Relaxed structures: La4FeCuCo2Ge8

Hydrostatic pressure was applied to La4FeCuCo2Ge8. The atoms and the lattice relaxed at each pressure.

La4FeCuCo2Ge8 (Cm), at 2.5 GPa, relaxed in r2SCAN:
{"group": "Cm", "cell": {"a": 8.58, "b": 8.419, "c": 8.69, "beta": 104.28}, "sites": [["Co", "4b", 0.2867, 0.2503, 0.1476], ["Cu", "2a", 0.1045, 0, 0.4178], ["Fe", "2a", 0.1072, 0.5, 0.4263], ["Ge", "2a", 0.1731, 0, 0.702], ["Ge", "2a", 0.1745, 0.5, 0.6963], ["Ge", "2a", 0.3081, 0.5, 0.2775], ["Ge", "2a", 0.3312, 0, 0.2772], ["Ge", "4b", 0.0692, 0.2615, 0.2774], ["Ge", "4b", 0.2195, 0.2516, 0.8751], ["La", "2a", 0.0034, 0, 0.0078], ["La", "2a", 0.4973, 0, 0.9923], ["La", "4b", 0.3903, 0.2495, 0.5623]]}

La4FeCuCo2Ge8 (Cm), at 2.5 GPa, relaxed in PBEsol:
{"group": "Cm", "cell": {"a": 8.443, "b": 8.375, "c": 8.624, "beta": 104.16}, "sites": [["Co", "4b", 0.2866, 0.2502, 0.1464], ["Cu", "2a", 0.105, 0, 0.4204], ["Fe", "2a", 0.1069, 0.5, 0.4255], ["Ge", "2a", 0.1734, 0, 0.703], ["Ge", "2a", 0.1745, 0.5, 0.6961], ["Ge", "2a", 0.3101, 0.5, 0.2779], ["Ge", "2a", 0.3293, 0, 0.2777], ["Ge", "4b", 0.0695, 0.2599, 0.278], ["Ge", "4b", 0.2189, 0.2515, 0.8738], ["La", "2a", 0.0029, 0, 0.0066], ["La", "2a", 0.4976, 0, 0.9929], ["La", "4b", 0.3904, 0.2493, 0.5628]]}

La4FeCuCo2Ge8 (Cm), at 2.5 GPa, relaxed in HSE06:
{"group": "Cm", "cell": {"a": 8.571, "b": 8.391, "c": 8.67, "beta": 104.29}, "sites": [["Co", "4b", 0.287, 0.2503, 0.1495], ["Cu", "2a", 0.1044, 0, 0.4177], ["Fe", "2a", 0.1077, 0.5, 0.4274], ["Ge", "2a", 0.1736, 0, 0.7035], ["Ge", "2a", 0.1752, 0.5, 0.6985], ["Ge", "2a", 0.3063, 0.5, 0.2754], ["Ge", "2a", 0.3321, 0, 0.2753], ["Ge", "4b", 0.0684, 0.2625, 0.2751], ["Ge", "4b", 0.2199, 0.252, 0.8769], ["La", "2a", 0.0035, 0, 0.0086], ["La", "2a", 0.4972, 0, 0.992], ["La", "4b", 0.3899, 0.2497, 0.5603]]}

La4FeCuCo2Ge8 (Cm), at 5 GPa, relaxed in r2SCAN:
{"group": "Cm", "cell": {"a": 8.503, "b": 8.359, "c": 8.641, "beta": 104.23}, "sites": [["Co", "4b", 0.2866, 0.2504, 0.1467], ["Cu", "2a", 0.1047, 0, 0.4189], ["Fe", "2a", 0.1072, 0.5, 0.4268], ["Ge", "2a", 0.1731, 0, 0.7024], ["Ge", "2a", 0.1749, 0.5, 0.6969], ["Ge", "2a", 0.3089, 0.5, 0.2778], ["Ge", "2a", 0.3304, 0, 0.2775], ["Ge", "4b", 0.0693, 0.2608, 0.2775], ["Ge", "4b", 0.2192, 0.2515, 0.8742], ["La", "2a", 0.003, 0, 0.0068], ["La", "2a", 0.4974, 0, 0.9924], ["La", "4b", 0.3905, 0.2495, 0.5629]]}

La4FeCuCo2Ge8 (Cm), at 5 GPa, relaxed in PBEsol:
{"group": "Cm", "cell": {"a": 8.37, "b": 8.317, "c": 8.577, "beta": 104.11}, "sites": [["Co", "4b", 0.2864, 0.2502, 0.1455], ["Cu", "2a", 0.1053, 0, 0.4215], ["Fe", "2a", 0.107, 0.5, 0.426], ["Ge", "2a", 0.1734, 0, 0.7035], ["Ge", "2a", 0.1749, 0.5, 0.6967], ["Ge", "2a", 0.3108, 0.5, 0.2782], ["Ge", "2a", 0.3286, 0, 0.2779], ["Ge", "4b", 0.0695, 0.2592, 0.2782], ["Ge", "4b", 0.2187, 0.2515, 0.8729], ["La", "2a", 0.0025, 0, 0.0056], ["La", "2a", 0.4976, 0, 0.9929], ["La", "4b", 0.3906, 0.2493, 0.5634]]}

La4FeCuCo2Ge8 (Cm), at 5 GPa, relaxed in HSE06:
{"group": "Cm", "cell": {"a": 8.494, "b": 8.331, "c": 8.622, "beta": 104.24}, "sites": [["Co", "4b", 0.2867, 0.2504, 0.1486], ["Cu", "2a", 0.1047, 0, 0.4186], ["Fe", "2a", 0.1078, 0.5, 0.4278], ["Ge", "2a", 0.1735, 0, 0.7037], ["Ge", "2a", 0.1755, 0.5, 0.6988], ["Ge", "2a", 0.3071, 0.5, 0.2758], ["Ge", "2a", 0.3314, 0, 0.2755], ["Ge", "4b", 0.0685, 0.2619, 0.2753], ["Ge", "4b", 0.2197, 0.2518, 0.876], ["La", "2a", 0.0032, 0, 0.0077], ["La", "2a", 0.4973, 0, 0.992], ["La", "4b", 0.3901, 0.2496, 0.561]]}

La4FeCuCo2Ge8 (Cm), at 7.5 GPa, relaxed in r2SCAN:
{"group": "Cm", "cell": {"a": 8.432, "b": 8.304, "c": 8.597, "beta": 104.18}, "sites": [["Co", "4b", 0.2864, 0.2504, 0.1459], ["Cu", "2a", 0.105, 0, 0.4199], ["Fe", "2a", 0.1072, 0.5, 0.4272], ["Ge", "2a", 0.1731, 0, 0.7028], ["Ge", "2a", 0.1752, 0.5, 0.6974], ["Ge", "2a", 0.3096, 0.5, 0.2781], ["Ge", "2a", 0.3297, 0, 0.2777], ["Ge", "4b", 0.0693, 0.2602, 0.2776], ["Ge", "4b", 0.2189, 0.2514, 0.8733], ["La", "2a", 0.0026, 0, 0.0059], ["La", "2a", 0.4974, 0, 0.9925], ["La", "4b", 0.3907, 0.2494, 0.5634]]}

La4FeCuCo2Ge8 (Cm), at 7.5 GPa, relaxed in PBEsol:
{"group": "Cm", "cell": {"a": 8.302, "b": 8.265, "c": 8.536, "beta": 104.06}, "sites": [["Co", "4b", 0.2862, 0.2502, 0.1446], ["Cu", "2a", 0.1055, 0, 0.4225], ["Fe", "2a", 0.107, 0.5, 0.4265], ["Ge", "2a", 0.1735, 0, 0.704], ["Ge", "2a", 0.1752, 0.5, 0.6972], ["Ge", "2a", 0.3114, 0.5, 0.2784], ["Ge", "2a", 0.328, 0, 0.278], ["Ge", "4b", 0.0696, 0.2586, 0.2784], ["Ge", "4b", 0.2184, 0.2514, 0.872], ["La", "2a", 0.0022, 0, 0.0048], ["La", "2a", 0.4976, 0, 0.9929], ["La", "4b", 0.3908, 0.2492, 0.5639]]}

La4FeCuCo2Ge8 (Cm), at 7.5 GPa, relaxed in HSE06:
{"group": "Cm", "cell": {"a": 8.424, "b": 8.277, "c": 8.578, "beta": 104.19}, "sites": [["Co", "4b", 0.2866, 0.2504, 0.1478], ["Cu", "2a", 0.105, 0, 0.4195], ["Fe", "2a", 0.1077, 0.5, 0.4282], ["Ge", "2a", 0.1735, 0, 0.704], ["Ge", "2a", 0.1758, 0.5, 0.6991], ["Ge", "2a", 0.3078, 0.5, 0.2762], ["Ge", "2a", 0.3307, 0, 0.2758], ["Ge", "4b", 0.0686, 0.2614, 0.2755], ["Ge", "4b", 0.2195, 0.2517, 0.8752], ["La", "2a", 0.0029, 0, 0.0069], ["La", "2a", 0.4973, 0, 0.9921], ["La", "4b", 0.3903, 0.2495, 0.5616]]}
